Relaxed structures: Sr2HfZrO6

Hydrostatic pressure was applied to Sr2HfZrO6. The atoms and the lattice relaxed at each pressure.

Sr2HfZrO6 (Fm-3m), at 5 GPa, relaxed in PBEsol (GPAW):
{"group": "Fm-3m", "cell": {"a": 8.163}, "sites": [["Hf", "4a", 0, 0, 0], ["O", "24e", 0, 0, 0.2499], ["Sr", "8c", 0.25, 0.25, 0.25], ["Zr", "4b", 0, 0, 0.5]]}

Sr2HfZrO6 (Fm-3m), at 10 GPa, relaxed in PBEsol (GPAW):
{"group": "Fm-3m", "cell": {"a": 8.095}, "sites": [["Hf", "4a", 0, 0, 0], ["O", "24e", 0, 0, 0.25], ["Sr", "8c", 0.25, 0.25, 0.25], ["Zr", "4b", 0, 0, 0.5]]}

Sr2HfZrO6 (Fm-3m), at 15 GPa, relaxed in PBEsol (GPAW):
{"group": "Fm-3m", "cell": {"a": 8.035}, "sites": [["Hf", "4a", 0, 0, 0], ["O", "24e", 0, 0, 0.25], ["Sr", "8c", 0.25, 0.25, 0.25], ["Zr", "4b", 0, 0, 0.5]]}
